Relaxed structures from a DFT study of interstitial P in BeO (P63mc)

They can include metastable forms and reference structures, such as a clean host or a free molecule. Learned potentials proposed many of the starting structures, and made any amorphous part.

A periodic cell (Be52O52P, charge -2, net moment 1 μB), relaxed in DD-RSH-CAM:
105
Lattice="6.7271 6.991 0 -2.6908 9.3213 0 4.0363 2.3303 8.741" pbc="T T T"
Be 1.271 3.995 0.028
Be 5.494 11.008 0.024
O 0.025 4.74 0.481
O 6.739 8.61 1.633
O -1.353 8.675 1.642
O 1.409 8.651 1.641
O 0.044 10.884 1.64
O 2.684 10.904 1.648
O 3.94 13.225 1.649
O 4.078 3.893 1.654
P 0.037 6.184 1.694
O 2.856 6.209 1.651
O 5.449 6.247 1.651
O 4.039 8.535 1.652
O 1.533 3.791 1.803
O 5.229 10.792 1.806
Be 2.786 3.07 2.227
Be 4.137 5.45 2.175
Be 2.703 7.75 2.166
Be 5.413 7.81 2.164
Be 0.018 8.064 2.247
Be 1.381 10.149 2.165
Be 3.977 10.054 2.224
Be -1.346 10.188 2.16
Be 6.743 10.205 2.181
Be 2.68 12.447 2.177
Be 4.093 14.774 2.171
Be 1.639 5.308 2.325
Be 5.144 12.312 2.329
O 4.1 5.448 3.832
O 2.702 7.77 3.829
O 5.413 7.798 3.818
O 8.097 7.816 3.82
O 1.371 10.134 3.822
O 2.711 12.444 3.841
O 4.08 14.779 3.832
O 2.755 3.092 3.882
O 0.012 7.872 3.887
O 4.012 10.085 3.88
O 6.753 10.148 3.854
O 1.464 5.413 3.95
O 5.316 12.417 3.958
Be 5.43 6.234 4.345
Be 6.769 8.603 4.33
Be 6.754 13.219 4.299
Be 1.397 3.885 4.407
Be 4.072 3.886 4.371
Be 2.751 6.223 4.396
Be 1.359 8.591 4.357
Be 4.047 8.55 4.358
Be 0.034 10.888 4.38
Be 2.701 10.897 4.374
Be 5.389 10.877 4.393
Be 4.036 13.232 4.415
Be 5.395 15.585 4.385
O 6.81 8.602 5.937
O 4.068 3.872 5.98
O 2.736 6.239 6
O 5.42 6.233 5.964
O 1.329 8.607 5.951
O 4.066 8.565 5.978
O 9.449 8.565 6.021
O 2.704 10.907 6
O 5.425 10.895 6.018
O 8.114 10.893 6.048
O 4.043 13.242 6.045
O 6.757 13.24 6.011
O 5.382 15.576 6.022
Be 5.484 7.806 6.445
Be 4.073 5.425 6.52
Be 2.651 7.807 6.458
Be 4.065 10.142 6.51
Be 5.415 12.461 6.545
Be 6.736 14.79 6.534
Be 2.725 3.127 6.562
Be 8.107 7.801 6.552
Be 1.371 10.126 6.551
Be 6.767 10.126 6.556
Be 2.712 12.449 6.566
Be 8.115 12.467 6.564
Be 4.041 14.798 6.582
O 2.493 7.892 7.972
O 5.632 7.888 7.963
O 4.073 5.274 8.055
O 4.07 10.187 8.081
O 6.746 5.467 8.207
O 8.148 7.796 8.195
O 9.435 10.099 8.206
O 6.778 10.152 8.202
O 2.73 12.427 8.198
O 5.413 12.465 8.187
O 8.095 12.466 8.205
O 6.701 14.79 8.183
O 8.091 17.144 8.197
Be 4.069 8.441 8.415
Be 4.066 3.882 8.705
Be 6.799 8.587 8.706
Be 9.459 8.573 8.739
Be 2.748 10.881 8.719
Be 5.395 10.892 8.711
Be 8.105 10.928 8.736
Be 4.059 13.244 8.721
Be 6.758 13.236 8.724
Be 5.381 15.558 8.731
Be 8.051 15.582 8.702

A periodic cell (Be52O52P, charge -2, net moment 1 μB), relaxed in DD-RSH-CAM:
105
Lattice="6.7271 6.991 0 -2.6908 9.3213 0 4.0363 2.3303 8.741" pbc="T T T"
Be 1.352 13.23 0.006
Be 5.283 11.121 0.27
O 0.008 4.181 0.725
P 0.051 6.069 1.611
O 2.864 6.239 1.646
O 5.446 6.303 1.636
O -1.338 8.649 1.641
O 1.375 8.608 1.637
O 4.023 8.575 1.645
O 6.764 8.652 1.585
O 0.021 10.878 1.643
O 2.557 10.902 1.64
O 3.927 13.314 1.646
O 1.428 13.235 1.654
O 4.891 11.016 1.815
Be 0.241 3.307 2.004
O 1.697 3.86 2.028
Be 5.42 7.879 2.143
Be 4.148 5.468 2.166
Be 2.712 7.759 2.163
Be 1.319 10.122 2.174
Be 3.851 10.089 2.249
Be -1.351 10.197 2.153
Be 2.694 12.453 2.164
Be 4.069 14.822 2.166
Be 2.875 3.056 2.28
Be 0.006 8.002 2.259
Be 1.697 5.342 2.373
Be 5.083 12.417 2.367
O 4.101 5.454 3.822
O 2.712 7.776 3.824
O 5.411 7.828 3.793
O 8.09 7.817 3.82
O 1.358 10.101 3.838
O 6.742 10.166 3.836
O 2.739 12.435 3.824
O 4.079 14.796 3.818
O 2.804 3.05 3.929
O 0.017 7.85 3.882
O 3.99 10.085 3.891
O 1.461 5.457 3.988
O 5.332 12.46 3.977
Be 5.44 6.262 4.309
Be 6.759 8.631 4.315
Be 6.764 13.223 4.345
Be 1.399 3.883 4.355
Be 4.095 3.864 4.352
Be 2.758 6.239 4.407
Be 1.374 8.57 4.374
Be 4.043 8.562 4.354
Be 0.034 10.87 4.399
Be 2.691 10.893 4.377
Be 5.396 10.888 4.351
Be 4.036 13.249 4.421
Be 5.391 15.588 4.378
O 4.07 3.831 5.924
O 5.454 6.26 5.905
O 2.749 6.239 6.01
O 9.44 8.538 6.036
O 1.356 8.577 5.991
O 4.058 8.567 5.98
O 6.787 8.599 5.957
O 2.699 10.901 6
O 5.416 10.902 6.006
O 8.115 10.895 6.042
O 4.043 13.245 6.045
O 6.763 13.24 6.03
O 5.403 15.568 6.018
Be 4.116 5.394 6.4
Be 5.452 7.802 6.425
Be 2.725 3.123 6.534
Be 2.686 7.776 6.512
Be 6.765 10.132 6.538
Be 4.063 10.151 6.48
Be 5.415 12.458 6.541
Be 8.094 7.793 6.553
Be 1.37 10.117 6.554
Be 2.709 12.451 6.562
Be 8.135 12.463 6.577
Be 4.054 14.797 6.567
Be 6.747 14.784 6.554
O 4.325 5.166 7.838
O 5.478 7.812 7.988
O 2.598 7.867 8.078
O 4.069 10.173 8.076
O 6.78 5.475 8.202
O 8.112 7.799 8.196
O 6.755 10.128 8.196
O 9.442 10.12 8.185
O 2.76 12.382 8.194
O 5.407 12.452 8.182
O 8.105 12.478 8.228
O 6.734 14.792 8.197
O 8.092 17.14 8.195
Be 4.064 8.593 8.4
Be 5.213 6.258 8.504
Be 4.11 3.895 8.646
Be 6.747 8.553 8.714
Be 9.448 8.596 8.729
Be 2.744 10.886 8.72
Be 5.398 10.894 8.707
Be 8.105 10.931 8.735
Be 4.057 13.249 8.723
Be 6.727 13.23 8.736
Be 8.064 15.605 8.724

A periodic cell (Be52O52P, net moment 1 μB), relaxed in HSE06:
105
Lattice="6.7271 6.991 0 -2.6908 9.3213 0 4.0363 2.3303 8.741" pbc="T T T"
Be 0 6.215 0.016
O 1.382 8.442 1.492
O 2.807 10.905 1.492
O -0.104 10.954 1.524
O 1.321 3.923 1.623
O 4.036 3.872 1.647
O 2.703 6.189 1.625
O 5.384 6.22 1.633
O -1.34 8.569 1.637
O 4.026 8.551 1.625
O 6.681 8.571 1.633
Be 1.441 10.051 1.611
O 5.399 10.894 1.633
O 4.035 13.223 1.638
O -0.007 6.239 1.657
Be 2.7 7.734 2.144
Be 2.652 3.161 2.16
Be 4.049 5.426 2.168
Be 1.334 5.462 2.174
Be 0.02 7.803 2.167
Be 5.356 7.773 2.167
Be -1.406 10.125 2.152
Be 4.07 10.111 2.151
Be 6.72 10.123 2.17
Be 2.7 12.407 2.163
Be 5.378 12.45 2.17
Be 4.039 14.771 2.167
P 0.986 10.31 3.436
O 2.576 3.287 3.828
O 4.06 5.41 3.817
O 1.306 5.498 3.829
O 2.717 7.665 3.797
O 5.308 7.771 3.819
O 7.853 7.806 3.825
O 4.141 10.124 3.806
O 6.717 10.134 3.826
O 5.377 12.459 3.83
O 4.034 14.773 3.82
O 0.015 7.797 3.856
O 2.716 12.408 3.851
Be 2.721 6.161 4.345
Be 4.024 3.875 4.366
Be 1.28 3.987 4.365
Be 5.371 6.222 4.35
Be 3.992 8.551 4.356
Be 6.593 8.57 4.362
Be 5.423 10.907 4.356
Be 4.044 13.247 4.367
Be 6.695 13.231 4.372
Be 5.359 15.584 4.363
Be 2.288 1.792 4.45
Be 1.438 8.27 4.558
O 1.917 9.768 4.595
Be 2.974 10.936 4.553
O 4.039 3.887 6.014
O 2.71 6.191 6.001
O 5.372 6.234 6
O 4.008 8.557 6.017
O 6.695 8.559 6.01
O 9.369 8.58 6.023
O 5.402 10.885 6.02
O 8.065 10.893 6.006
O 6.703 13.19 6.026
O 4.051 13.254 6.023
O 5.38 15.562 6.008
O 1.323 8.367 6.17
O 2.833 10.996 6.162
Be 1.392 10.078 6.41
Be 4.042 5.436 6.54
Be 5.36 7.782 6.546
Be 6.74 10.103 6.532
Be 5.372 12.432 6.546
Be 8.082 12.432 6.53
Be 4.034 14.804 6.529
Be 2.692 3.129 6.562
Be 2.707 7.721 6.613
Be 8.054 7.777 6.564
Be 4.071 10.102 6.595
Be 2.708 12.495 6.593
Be 6.682 14.733 6.59
O 4.043 5.446 8.188
O 6.72 5.479 8.167
O 2.707 7.759 8.237
O 5.374 7.783 8.194
O 8.072 7.771 8.201
O 4.038 10.077 8.203
O 6.757 10.085 8.158
O 9.418 10.107 8.197
O 5.378 12.431 8.225
O 8.104 12.427 8.156
O 2.667 12.464 8.209
O 6.7 14.773 8.204
O 8.08 17.097 8.171
Be 5.397 10.802 8.646
Be 6.796 13.237 8.645
Be 4.018 3.904 8.736
Be 5.372 6.238 8.721
Be 6.733 8.539 8.722
Be 9.433 8.543 8.712
Be 2.683 10.887 8.706
Be 8.079 10.878 8.715
Be 9.435 13.207 8.736
Be 3.979 13.263 8.674
Be 5.374 15.544 8.738
Be 8.069 15.556 8.714

A periodic cell (Be52O52P, net moment 1 μB), relaxed in DD-RSH-CAM:
105
Lattice="6.7271 6.991 0 -2.6908 9.3213 0 4.0363 2.3303 8.741" pbc="T T T"
Be 0.002 6.215 0.011
O 1.386 8.444 1.488
O 2.805 10.901 1.488
O -0.109 10.956 1.52
O 1.318 3.924 1.625
O 4.036 3.873 1.646
O 2.703 6.191 1.628
O 5.384 6.22 1.632
O 4.028 8.55 1.627
O -1.34 8.569 1.64
O 6.68 8.571 1.631
Be 1.441 10.05 1.61
O 5.398 10.894 1.633
O 4.034 13.224 1.642
O -0.007 6.237 1.653
Be 2.702 7.734 2.146
Be -1.41 10.128 2.148
Be 4.072 10.111 2.148
Be 2.65 3.162 2.154
Be 4.05 5.426 2.167
Be 1.332 5.463 2.171
Be 0.021 7.8 2.163
Be 5.356 7.773 2.166
Be 6.717 10.123 2.17
Be 2.7 12.406 2.16
Be 5.379 12.451 2.169
Be 4.038 14.772 2.17
P 0.991 10.308 3.442
O 2.568 3.287 3.828
O 4.058 5.411 3.817
O 1.31 5.494 3.828
O 2.719 7.661 3.804
O 5.311 7.772 3.819
O 7.85 7.81 3.827
O 4.143 10.126 3.808
O 6.716 10.135 3.826
O 5.378 12.458 3.831
O 4.034 14.773 3.826
O 0.021 7.797 3.857
O 2.716 12.406 3.854
Be 2.722 6.16 4.348
Be 4.019 3.877 4.364
Be 1.28 3.987 4.366
Be 5.37 6.223 4.352
Be 3.998 8.549 4.355
Be 6.593 8.569 4.362
Be 5.425 10.905 4.355
Be 4.043 13.244 4.366
Be 6.699 13.231 4.366
Be 5.359 15.585 4.364
Be 2.283 1.795 4.452
Be 1.446 8.273 4.562
O 1.923 9.767 4.581
Be 2.979 10.931 4.556
O 4.039 3.887 6.012
O 2.709 6.189 6.006
O 5.374 6.231 6.002
O 4.009 8.555 6.017
O 6.692 8.559 6.013
O 9.363 8.583 6.025
O 5.401 10.889 6.022
O 8.063 10.892 6.009
O 6.705 13.193 6.024
O 4.052 13.254 6.024
O 5.379 15.563 6.009
O 1.328 8.373 6.168
O 2.829 10.991 6.16
Be 1.388 10.081 6.418
Be 4.042 5.435 6.54
Be 5.359 7.781 6.545
Be 6.738 10.104 6.533
Be 5.376 12.435 6.545
Be 8.08 12.429 6.532
Be 4.036 14.802 6.532
Be 2.691 3.13 6.562
Be 2.706 7.721 6.612
Be 8.051 7.777 6.564
Be 4.071 10.103 6.594
Be 2.709 12.49 6.589
Be 6.688 14.735 6.589
O 4.039 5.449 8.189
O 6.717 5.479 8.169
O 2.708 7.759 8.234
O 5.377 7.781 8.194
O 8.072 7.767 8.2
O 4.039 10.079 8.201
O 6.755 10.083 8.159
O 9.419 10.11 8.196
O 5.379 12.431 8.225
O 8.101 12.427 8.157
O 2.668 12.463 8.204
O 6.703 14.775 8.204
O 8.077 17.097 8.175
Be 5.397 10.801 8.648
Be 6.796 13.239 8.646
Be 4.02 3.905 8.734
Be 5.37 6.237 8.721
Be 6.735 8.536 8.723
Be 9.431 8.546 8.711
Be 2.683 10.887 8.708
Be 8.078 10.877 8.714
Be 9.431 13.209 8.736
Be 3.975 13.263 8.676
Be 5.373 15.542 8.736
Be 8.072 15.557 8.717

A periodic cell (Be52O52P, charge +5), relaxed in HSE06:
105
Lattice="6.7271 6.991 0 -2.6908 9.3213 0 4.0363 2.3303 8.741" pbc="T T T"
Be 2.703 10.702 0.017
Be 4.158 13.259 0.01
O 1.344 13.19 1.497
O 1.364 3.889 1.633
O -0.035 6.223 1.593
O 2.69 6.175 1.634
O 5.428 6.232 1.596
O -1.347 8.527 1.619
O 1.353 8.522 1.618
O 4.043 8.522 1.62
O 6.741 8.549 1.621
O 0 10.81 1.595
O 2.695 10.85 1.616
O 5.383 10.864 1.619
O 4.033 13.191 1.616
Be 1.239 5.491 2.028
Be 2.554 2.92 2.099
Be 4.122 5.633 2.102
Be -0.002 7.774 2.146
Be 2.692 7.806 2.168
Be 5.4 7.806 2.159
Be -1.378 10.051 2.153
Be 1.363 10.052 2.169
Be 4.059 10.064 2.167
Be 6.68 10.075 2.17
Be 2.834 12.323 2.202
Be 5.386 12.402 2.157
Be 4.069 14.742 2.166
Be 2.652 4.672 3.324
O 2.7 3.177 3.732
O 3.971 5.376 3.733
O 1.394 5.397 3.788
O 0.01 7.749 3.802
O 5.37 7.74 3.799
O 2.69 7.787 3.808
O 8.075 7.768 3.803
O 1.341 10.104 3.798
O 4.037 10.082 3.802
O 6.7 10.069 3.809
O 2.721 12.399 3.79
O 5.4 12.41 3.797
O 4.026 14.74 3.805
Be 5.428 6.238 4.343
Be 6.7 8.52 4.331
Be 1.344 8.561 4.328
Be 0.01 10.806 4.341
Be 4.073 13.177 4.335
Be 6.684 13.21 4.335
Be 5.388 15.522 4.275
Be 4.184 3.787 4.439
Be 4.046 8.557 4.354
Be 2.71 10.828 4.355
Be 5.351 10.857 4.353
Be 2.666 6.384 4.469
Be 7.901 10.794 4.47
O 4.049 3.868 5.995
O 2.692 6.213 6.016
O 5.375 6.194 5.972
O 1.342 8.54 5.984
O 4.036 8.532 5.996
O 6.721 8.524 5.991
O 9.416 8.544 5.969
O 2.693 10.864 5.987
O 5.386 10.859 5.993
O 8.063 10.854 6.016
O 4.047 13.189 5.986
O 6.739 13.191 5.974
O 5.382 15.524 5.96
Be 8.07 7.773 6.325
Be 4.026 14.732 6.326
Be 6.746 14.74 6.331
Be 2.695 3.098 6.534
Be 4.036 5.425 6.536
Be 2.695 7.782 6.541
Be 5.364 7.764 6.505
Be 1.365 10.094 6.506
Be 4.039 10.089 6.519
Be 6.703 10.077 6.545
Be 2.708 12.396 6.535
Be 5.39 12.395 6.508
Be 8.072 12.415 6.545
O 4.048 5.431 8.179
O 6.805 5.471 8.195
O 8.073 7.662 8.197
O 2.673 7.757 8.178
O 5.374 7.755 8.187
O 4.039 10.089 8.172
O 6.738 10.062 8.189
O 9.43 10.086 8.17
O 2.698 12.42 8.175
O 5.394 12.4 8.173
O 8.071 12.413 8.18
O 6.646 14.791 8.189
O 8.083 17.078 8.171
Be 4.049 3.887 8.716
Be 5.262 6.263 8.728
Be 4.003 8.56 8.679
Be 6.62 8.594 8.726
Be 9.573 8.626 8.731
Be 5.38 10.834 8.71
Be 2.715 10.861 8.707
Be 8.087 10.851 8.719
Be 4.04 13.018 8.728
Be 9.405 13.192 8.719
P 5.385 15.519 8.679

A periodic cell (Be52O52P, charge +4, atomic moments summing to 0.7 μB), relaxed in HSE06:
105
Lattice="6.7271 6.991 0 -2.6908 9.3213 0 4.0363 2.3303 8.741" pbc="T T T"
O 1.318 3.878 1.628
O -0.042 6.222 1.594
O 2.675 6.223 1.628
O 5.403 6.23 1.602
O -1.357 8.528 1.614
O 1.345 8.541 1.612
O 4.033 8.54 1.619
O 6.728 8.547 1.621
O -0.011 10.833 1.597
O 2.67 10.893 1.601
O 5.366 10.87 1.613
O 3.986 13.194 1.598
O 3.836 3.99 1.861
Be 1.244 5.484 2.037
Be 2.557 2.952 2.119
Be 4.095 5.612 2.119
Be -0.008 7.777 2.135
Be -1.381 10.059 2.148
Be 5.357 12.408 2.142
Be 2.682 7.809 2.16
Be 5.388 7.804 2.157
Be 1.35 10.076 2.155
Be 4.036 10.089 2.156
Be 6.672 10.082 2.165
Be 2.722 12.391 2.215
Be 4.047 14.744 2.154
Be 2.741 4.621 3.26
O 2.656 3.151 3.824
O 1.431 5.373 3.756
O 3.971 5.426 3.827
O 0.013 7.745 3.783
O 5.372 7.745 3.801
O 2.693 7.785 3.804
O 8.073 7.766 3.795
O 1.338 10.113 3.79
O 4.03 10.088 3.797
O 6.697 10.072 3.813
O 2.715 12.406 3.825
O 5.393 12.411 3.782
O 4.019 14.739 3.795
Be 6.705 8.519 4.331
Be 1.351 8.563 4.308
Be 4.045 8.557 4.346
Be 0.002 10.818 4.348
Be 5.353 10.858 4.344
Be 4.071 13.183 4.337
Be 6.701 13.195 4.303
Be 5.385 15.519 4.267
Be 5.415 6.233 4.351
Be 2.706 10.836 4.355
Be 4.175 3.792 4.483
Be 2.684 6.359 4.456
Be 7.934 10.79 4.459
O 1.366 8.546 5.946
O 6.75 13.167 5.927
O 5.389 15.517 5.926
O 4.054 3.864 6.029
O 2.694 6.214 6.019
O 5.388 6.193 5.988
O 4.047 8.531 5.992
O 6.733 8.518 5.994
O 9.417 8.531 5.984
O 8.064 10.849 6.022
O 2.698 10.864 5.99
O 5.388 10.855 5.987
O 4.054 13.194 5.989
Be 6.766 14.728 6.306
Be 8.075 7.747 6.36
Be 4.047 14.739 6.364
Be 2.692 3.088 6.543
Be 4.042 5.429 6.545
Be 2.702 7.78 6.527
Be 5.377 7.759 6.511
Be 1.368 10.086 6.5
Be 4.044 10.087 6.517
Be 6.71 10.072 6.542
Be 2.719 12.395 6.544
Be 5.4 12.395 6.494
Be 8.076 12.409 6.532
O 6.739 14.74 7.981
O 4.057 5.427 8.182
O 6.843 5.462 8.19
O 8.101 7.62 8.205
O 2.687 7.756 8.168
O 5.38 7.752 8.187
O 4.044 10.088 8.168
O 6.742 10.054 8.185
O 9.424 10.072 8.176
O 2.708 12.423 8.178
O 5.405 12.4 8.159
O 8.079 12.405 8.171
O 8.09 17.074 8.163
Be 4.046 3.877 8.717
Be 5.294 6.251 8.73
Be 4.011 8.555 8.681
Be 6.644 8.57 8.73
Be 9.542 8.59 8.726
Be 5.385 10.839 8.705
Be 2.715 10.862 8.705
Be 8.084 10.85 8.718
Be 4.054 13.057 8.72
Be 6.751 13.073 8.722
Be 9.412 13.19 8.712
P 5.501 15.44 8.719
Be 8.17 15.564 8.713

A periodic cell (Be52O52P, charge +3), relaxed in HSE06:
105
Lattice="6.7271 6.991 0 -2.6908 9.3213 0 4.0363 2.3303 8.741" pbc="T T T"
O 1.32 3.862 1.597
O -0.023 6.211 1.598
O 2.687 6.228 1.597
O 5.38 6.213 1.591
O -1.36 8.527 1.61
O 4.028 8.548 1.612
O 6.72 8.538 1.611
O 1.342 8.55 1.609
O -0.01 10.86 1.587
O 2.659 10.912 1.6
O 5.363 10.87 1.607
O 3.976 13.192 1.6
Be 1.288 5.456 2.041
Be 2.582 2.993 2.123
Be 4.071 5.568 2.122
Be -0.004 7.769 2.128
Be 2.684 7.8 2.143
Be 5.377 7.791 2.147
Be -1.374 10.069 2.139
Be 1.344 10.095 2.147
Be 4.022 10.105 2.149
Be 6.681 10.083 2.146
Be 5.351 12.41 2.135
Be 4.031 14.739 2.146
O 3.793 4.011 2.236
Be 2.622 12.451 2.219
Be 2.833 4.562 3.377
O 1.461 5.358 3.749
O 0.019 7.739 3.772
O 2.689 7.791 3.792
O 5.372 7.751 3.791
O 8.068 7.76 3.782
O 1.337 10.118 3.785
O 4.03 10.086 3.792
O 6.689 10.075 3.799
O 5.404 12.407 3.773
O 4.014 14.737 3.787
O 2.596 3.107 3.949
O 3.98 5.493 3.948
O 2.745 12.388 3.864
Be 6.704 8.521 4.317
Be 1.353 8.569 4.294
Be 4.045 8.554 4.335
Be 5.354 10.855 4.335
Be 4.082 13.18 4.333
Be 6.721 13.181 4.283
Be 5.38 15.516 4.255
Be 5.402 6.236 4.36
Be -0.009 10.827 4.356
Be 2.711 10.832 4.356
Be 4.216 3.771 4.523
Be 2.694 6.367 4.468
Be 7.929 10.777 4.472
O 1.373 8.549 5.928
O 6.754 13.157 5.904
O 5.39 15.515 5.893
O 2.68 6.222 6.041
O 5.393 6.203 5.992
O 4.044 8.529 5.987
O 6.729 8.527 5.971
O 9.424 8.524 5.987
O 2.698 10.858 5.998
O 5.382 10.856 5.983
O 8.054 10.855 6.042
O 4.058 13.186 5.978
O 4.063 3.859 6.059
Be 6.769 14.725 6.278
Be 8.073 7.747 6.371
Be 4.05 14.739 6.377
Be 2.688 3.081 6.547
Be 4.044 5.436 6.545
Be 2.697 7.784 6.531
Be 5.382 7.761 6.505
Be 1.361 10.083 6.5
Be 4.042 10.082 6.516
Be 6.705 10.073 6.537
Be 5.403 12.4 6.485
Be 8.07 12.412 6.538
Be 2.73 12.392 6.556
O 6.756 14.725 7.909
O 6.832 5.456 8.083
O 8.088 7.647 8.077
O 4.053 5.428 8.179
O 2.69 7.764 8.174
O 5.384 7.754 8.173
O 4.045 10.085 8.168
O 6.734 10.059 8.175
O 9.42 10.068 8.182
O 2.716 12.42 8.185
O 5.405 12.403 8.152
O 8.073 12.41 8.178
O 8.086 17.07 8.163
Be 4.044 3.874 8.71
Be 5.324 6.237 8.701
Be 4.025 8.549 8.689
Be 6.671 8.559 8.702
Be 9.498 8.564 8.702
Be 5.384 10.845 8.704
Be 2.712 10.859 8.706
Be 8.078 10.853 8.713
Be 4.059 13.106 8.7
Be 6.745 13.096 8.717
Be 9.414 13.193 8.71
P 5.535 15.436 8.675
Be 8.156 15.558 8.714

A periodic cell (Be52O52P, charge +2, atomic moments summing to 0.7 μB), relaxed in HSE06:
105
Lattice="6.7271 6.991 0 -2.6908 9.3213 0 4.0363 2.3303 8.741" pbc="T T T"
Be 1.359 3.893 0.011
Be -0.002 6.214 0.006
Be 1.312 8.551 0.01
Be 0.015 10.865 0.006
Be 2.676 10.906 0.001
Be 5.394 10.885 0.011
Be 1.323 13.161 0.009
Be 4.717 7.346 1.203
O 5.268 5.818 1.405
O 3.81 8.61 1.51
O 2.734 6.243 1.631
O -1.353 8.535 1.644
O 1.394 3.949 1.667
O 0.012 6.21 1.659
O 1.289 8.546 1.664
O 0.058 10.861 1.665
O 2.704 10.885 1.651
O 5.405 10.859 1.669
O 1.307 13.112 1.665
O 4.065 13.156 1.652
O 6.967 8.747 1.758
Be 2.693 3.082 2.213
Be 3.983 5.294 2.18
Be 1.371 5.48 2.192
Be -0.011 7.744 2.193
Be 2.599 7.796 2.197
Be -1.124 10.037 2.248
Be 1.39 10.1 2.194
Be 4.027 10.116 2.17
Be 2.694 12.409 2.191
Be 5.392 12.425 2.197
Be 4.025 14.686 2.15
Be 6.797 10.298 2.257
P 6.021 7.703 2.552
O 4.069 5.449 3.833
O 1.384 5.474 3.844
O 0.003 7.774 3.837
O 2.727 7.792 3.83
O 1.372 10.104 3.85
O 4.056 10.114 3.824
O 2.699 12.436 3.849
O 5.398 12.437 3.843
O 4.031 14.749 3.838
O 2.707 3.116 3.873
O 8.128 7.79 3.894
O 6.783 10.168 3.892
O 5.499 7.947 4.032
Be 1.4 3.948 4.41
Be 4.052 3.872 4.395
Be 2.719 6.243 4.378
Be 1.348 8.547 4.376
Be 3.972 8.637 4.43
Be 0.071 10.895 4.414
Be 2.71 10.893 4.373
Be 5.389 10.908 4.395
Be 4.052 13.182 4.384
Be 6.739 13.218 4.377
Be 5.398 15.513 4.395
Be 5.399 6.068 4.474
Be 6.912 8.701 4.556
O 2.717 6.227 6.019
O 5.388 6.211 6.046
O 1.356 8.533 6.01
O 4.04 8.56 6.037
O 2.711 10.882 6.017
O 5.385 10.887 6.026
O 4.037 13.205 6.031
O 6.733 13.212 6.017
O 5.38 15.522 6.016
O 4.031 3.881 6.067
O 9.438 8.55 6.067
O 6.761 8.577 6.09
O 8.098 10.893 6.07
Be 1.394 10.074 6.526
Be 8.085 12.476 6.538
Be 2.69 3.102 6.551
Be 4.032 5.443 6.581
Be 8.074 7.735 6.551
Be 2.7 7.77 6.568
Be 5.381 7.779 6.576
Be 4.047 10.113 6.573
Be 6.717 10.134 6.574
Be 2.705 12.422 6.564
Be 5.39 12.437 6.561
Be 4.049 14.743 6.582
Be 6.734 14.758 6.555
O 8.017 7.708 8.146
O 4.036 5.426 8.23
O 6.712 5.413 8.219
O 2.708 7.753 8.212
O 5.37 7.763 8.208
O 4.035 10.098 8.212
O 6.687 10.103 8.184
O 2.679 12.421 8.231
O 5.385 12.43 8.212
O 8.071 12.492 8.176
O 6.723 14.768 8.207
O 8.13 17.033 8.153
O 9.373 10.057 8.407
Be 9.434 8.277 8.578
Be 7.911 11.015 8.633
Be 4.075 3.908 8.702
Be 6.699 8.531 8.696
Be 2.7 10.857 8.729
Be 8.096 15.489 8.74

A periodic cell (Be52O52P, charge +1), relaxed in HSE06:
105
Lattice="6.7271 6.991 0 -2.6908 9.3213 0 4.0363 2.3303 8.741" pbc="T T T"
Be 0.009 1.568 0.018
Be 1.355 3.914 0.013
Be -0.002 6.218 0.026
Be 2.719 6.191 0.005
Be 5.391 6.214 0.007
Be -0.026 10.924 0.001
Be 5.442 10.883 0.007
Be 1.365 13.21 0.01
Be 4.071 13.244 0.006
Be 2.03 9.792 1.219
O 1.534 8.194 1.366
O 3.026 10.964 1.454
O -1.424 8.545 1.615
O 4.043 8.558 1.626
O 1.337 3.949 1.665
O 2.754 6.129 1.661
O 5.376 6.212 1.657
O -0.008 6.253 1.671
O 6.666 8.558 1.668
O 5.472 10.897 1.659
O -0.261 11.069 1.712
O 1.376 13.163 1.661
O 4.06 13.235 1.653
Be 2.66 3.255 2.232
Be 4.075 5.401 2.197
Be 1.332 5.482 2.19
Be 2.77 7.651 2.157
Be 5.359 7.764 2.185
Be -0.005 7.868 2.212
Be -1.507 10.064 2.242
Be 4.172 10.123 2.181
Be 6.754 10.119 2.205
Be 2.749 12.421 2.159
Be 5.409 12.457 2.191
Be 4.02 14.754 2.188
P 0.71 9.944 2.517
O 4.042 5.438 3.846
O 1.339 5.462 3.849
O 2.658 7.791 3.811
O 5.344 7.775 3.835
O 4.018 10.116 3.828
O 2.7 12.436 3.825
O 2.671 3.149 3.873
O -0.021 7.735 3.912
O 7.996 7.801 3.908
O 6.714 10.115 3.858
O 5.375 12.432 3.855
O 4.03 14.768 3.85
O 1.247 10.226 4.052
Be 1.327 3.925 4.378
Be 4.046 3.9 4.389
Be 2.697 6.217 4.367
Be 5.376 6.223 4.382
Be 4.012 8.555 4.362
Be 6.66 8.564 4.398
Be 2.726 10.94 4.405
Be 5.375 10.893 4.379
Be 4.044 13.221 4.379
Be 6.713 13.192 4.395
Be 5.358 15.539 4.407
Be 2.535 1.667 4.541
Be 1.32 8.456 4.455
O 4.053 3.892 6.035
O 2.713 6.231 6.007
O 5.391 6.224 6.031
O 6.705 8.545 6.025
O 1.357 8.552 6.041
O 4.027 8.552 6.005
O 2.691 10.899 6.029
O 5.383 10.89 6.046
O 8.091 10.888 6.004
O 5.377 15.55 6.04
O 9.378 8.577 6.104
O 4.059 13.209 6.059
O 6.732 13.204 6.065
Be 4.016 10.092 6.532
Be 6.761 10.09 6.51
Be 8.115 12.429 6.522
Be 6.725 14.79 6.543
Be 2.703 3.139 6.588
Be 4.056 5.449 6.561
Be 2.707 7.771 6.571
Be 5.371 7.779 6.563
Be 8.043 7.771 6.596
Be 1.34 10.117 6.573
Be 2.701 12.444 6.577
Be 5.402 12.432 6.553
Be 4.039 14.775 6.569
O 6.816 10.057 8.111
O 8.159 12.416 8.144
O 4.074 5.444 8.213
O 6.745 5.448 8.223
O 2.704 7.769 8.215
O 5.387 7.786 8.215
O 8.083 7.755 8.225
O 4.007 10.078 8.155
O 9.453 10.102 8.218
O 2.718 12.443 8.225
O 6.758 14.824 8.165
O 8.079 17.105 8.199
O 5.451 12.424 8.379
Be 5.412 10.666 8.569
Be 6.947 13.341 8.6
Be 2.68 10.88 8.731
Be 8.12 10.864 8.698
